Monoclinic LiSbSeS from first principles

This crystal was built from LiSbS2 (P-3m1; itself made from MnTe by substitution) by relaxing it anew from a structure of space group C2/c, then replacing 50% of the S by Se in an ordered pattern.

VASP relaxed the cell in PBEsol, with PBE PAW potentials (Li_sv, S, Se, Sb), a 520 eV cutoff, Gaussian smearing of 0.02 eV. A copy was also relaxed with the machine-learned potential PET-OMat-S.

Computing times, on virtual CPUs of a shared server
Method | k-points | One run
PBEsol (VASP) | 5×5×4 | 1.7 min on 1 CPU
LAK (VASP) | 5×5×4 | 9.2 min on 1 CPU
HSE06 (VASP) | 3×3×3 | 2.6 min on 2 CPUs
PET-OMat-S | n/a | under 1 s on 1 CPU
One run is the wall time to compute the 8-atom cell from scratch, at fixed geometry with those k-points, plus any analysis of its bands, orbitals and charges, which differs between methods.

The formation energy's elemental references include the S8 molecule.

The crystal is monoclinic, Cc (No. 9), with a = 7.829 Å, b = 7.816 Å, c = 6.814 Å, β = 125.0°. Its sites are Li 4a (0.488, 0.380, 0.230); Se 4a (0.255, 0.131, 0.252); S 4a (0.263, 0.637, 0.256); Sb 4a (0.494, 0.135, 0.761). Li has 3 S at 2.65 to 2.80 and 3 Se at 2.73 to 2.92 Å; Sb has 3 S at 2.52 to 3.01 and 3 Se at 2.77 to 2.84 Å.

Method | Formation energy (eV/atom) | Volume per atom (Å³) | Bulk modulus (GPa)
PBEsol | −0.688 | 21.35 | n/a
PET-OMat-S | −0.653 | 23.51 | 18

It has no band gap in PBEsol.

At 0 K, PET-OMat-S finds it unstable, with imaginary vibration in a supercell of 64 atoms (down to 33i cm⁻¹).